Relaxed structures: BaEuFe2O5

One point defect at a time was put into BaEuFe2O5: O vacancy (site 2 of 2); Fe vacancy; O interstitial. The perfect cell has 36 atoms. Its lattice was held, and the atoms relaxed.

BaEuFe2O5 (P4/mmm), spin-polarized, not the ground state, relaxed in PBEsol:
{"group": "P4/mmm", "cell": {"a": 3.86, "c": 7.373}, "sites": [["Ba", "1a", 0, 0, 0], ["Eu", "1b", 0, 0, 0.5], ["Fe", "2h", 0.5, 0.5, 0.2665], ["O", "1c", 0.5, 0.5, 0], ["O", "4i", 0, 0.5, 0.2928]]}

BaEuFe2O5 (P4/mmm), spin-polarized, not the ground state, relaxed in r2SCAN:
{"group": "P4/mmm", "cell": {"a": 3.952, "c": 7.561}, "sites": [["Ba", "1a", 0, 0, 0], ["Eu", "1b", 0, 0, 0.5], ["Fe", "2h", 0.5, 0.5, 0.263], ["O", "1c", 0.5, 0.5, 0], ["O", "4i", 0, 0.5, 0.2993]]}

A neutral O vacancy (site 2 of 2) in BaEuFe2O5 (P4/mmm), 36-atom cell, spin-polarized, not the ground state, relaxed in PBEsol:
{"group": "Imm2", "cell": {"a": 7.719, "b": 7.719, "c": 14.745}, "sites": [["Ba", "4c", 0.2428, 0, 0.7473], ["Ba", "4c", 0.2485, 0.5, 0.7492], ["Eu", "4c", 0.2434, 0, 0.0027], ["Eu", "4c", 0.2494, 0.5, 0.0003], ["Fe", "4d", 0, 0.2443, 0.3807], ["Fe", "4d", 0, 0.2489, 0.8833], ["Fe", "4d", 0, 0.251, 0.6141], ["Fe", "4d", 0, 0.2527, 0.1151], ["O", "2a", 0, 0, 0.1058], ["O", "2a", 0, 0, 0.4031], ["O", "2a", 0, 0, 0.6045], ["O", "2a", 0, 0, 0.8962], ["O", "2b", 0, 0.5, 0.1035], ["O", "2b", 0, 0.5, 0.6014], ["O", "2b", 0, 0.5, 0.8961], ["O", "4d", 0, 0.2538, 0.75], ["O", "4d", 0, 0.2599, 0.253], ["O", "8e", 0.2413, 0.2601, 0.3962], ["O", "8e", 0.2496, 0.2507, 0.1041]]}

A neutral O vacancy (site 2 of 2) in BaEuFe2O5 (P4/mmm), 36-atom cell, spin-polarized, not the ground state, relaxed in r2SCAN:
{"group": "Imm2", "cell": {"a": 7.905, "b": 7.905, "c": 15.123}, "sites": [["Ba", "4c", 0.243, 0.5, 0.7469], ["Ba", "4c", 0.2495, 0, 0.7495], ["Eu", "4c", 0.2422, 0.5, 0.0028], ["Eu", "4c", 0.2497, 0.5, 0.5008], ["Fe", "4d", 0, 0.2469, 0.1188], ["Fe", "4d", 0, 0.2482, 0.6167], ["Fe", "4d", 0, 0.2513, 0.8823], ["Fe", "4d", 0, 0.2578, 0.3793], ["O", "2a", 0, 0, 0.1001], ["O", "2a", 0, 0, 0.5953], ["O", "2a", 0, 0, 0.8999], ["O", "2b", 0, 0.5, 0.104], ["O", "2b", 0, 0.5, 0.4038], ["O", "2b", 0, 0.5, 0.6031], ["O", "2b", 0, 0.5, 0.8996], ["O", "4d", 0, 0.2386, 0.251], ["O", "4d", 0, 0.2446, 0.7502], ["O", "8e", 0.2414, 0.2377, 0.3991], ["O", "8e", 0.2497, 0.2495, 0.1012]]}

A neutral Fe vacancy in BaEuFe2O5 (P4/mmm), 36-atom cell, spin-polarized, not the ground state, relaxed in PBEsol:
{"group": "I4mm", "cell": {"a": 7.719, "c": 14.745}, "sites": [["Ba", "8c", 0.2424, 0.2424, 0.2544], ["Eu", "8c", 0.2448, 0.2448, 0.4978], ["Fe", "2a", 0, 0, 0.1125], ["Fe", "2a", 0, 0, 0.6252], ["Fe", "2a", 0, 0, 0.8831], ["Fe", "4b", 0, 0.5, 0.1171], ["Fe", "4b", 0, 0.5, 0.3852], ["O", "2a", 0, 0, 0.2341], ["O", "2a", 0, 0, 0.7522], ["O", "4b", 0, 0.5, 0.2489], ["O", "8d", 0, 0.2481, 0.8961], ["O", "8d", 0, 0.2482, 0.6047], ["O", "8d", 0, 0.2543, 0.098], ["O", "8d", 0, 0.2707, 0.4007]]}

A neutral Fe vacancy in BaEuFe2O5 (P4/mmm), 36-atom cell, spin-polarized, not the ground state, relaxed in r2SCAN:
{"group": "I4mm", "cell": {"a": 7.905, "c": 15.123}, "sites": [["Ba", "8c", 0.241, 0.241, 0.2589], ["Eu", "8c", 0.2448, 0.2448, 0.4986], ["Fe", "2a", 0, 0, 0.1176], ["Fe", "2a", 0, 0, 0.6272], ["Fe", "2a", 0, 0, 0.8778], ["Fe", "4b", 0, 0.5, 0.1246], ["Fe", "4b", 0, 0.5, 0.3864], ["O", "2a", 0, 0, 0.237], ["O", "2a", 0, 0, 0.7501], ["O", "4b", 0, 0.5, 0.2472], ["O", "8d", 0, 0.2472, 0.8958], ["O", "8d", 0, 0.2477, 0.5986], ["O", "8d", 0, 0.253, 0.0924], ["O", "8d", 0, 0.2764, 0.4034]]}

A neutral O interstitial in BaEuFe2O5 (P4/mmm), 36-atom cell, spin-polarized, not the ground state, relaxed in PBEsol:
{"group": "I4/mmm", "cell": {"a": 7.719, "c": 14.745}, "sites": [["Ba", "8f", 0.25, 0.25, 0.25], ["Eu", "8h", 0.2419, 0.2419, 0], ["Fe", "4e", 0, 0, 0.1233], ["Fe", "4e", 0, 0, 0.3839], ["Fe", "8g", 0, 0.5, 0.12], ["O", "2a", 0, 0, 0], ["O", "4d", 0, 0.5, 0.25], ["O", "4e", 0, 0, 0.2498], ["O", "16n", 0, 0.2509, 0.3975], ["O", "16n", 0, 0.2596, 0.1107]]}

A neutral O interstitial in BaEuFe2O5 (P4/mmm), 36-atom cell, spin-polarized, not the ground state, relaxed in r2SCAN:
{"group": "I4/mmm", "cell": {"a": 7.905, "c": 15.123}, "sites": [["Ba", "8f", 0.25, 0.25, 0.25], ["Eu", "8h", 0.2427, 0.2427, 0], ["Fe", "4e", 0, 0, 0.1217], ["Fe", "4e", 0, 0, 0.3849], ["Fe", "8g", 0, 0.5, 0.1231], ["O", "2a", 0, 0, 0], ["O", "4d", 0, 0.5, 0.25], ["O", "4e", 0, 0, 0.2488], ["O", "16n", 0, 0.2503, 0.4016], ["O", "16n", 0, 0.259, 0.1087]]}
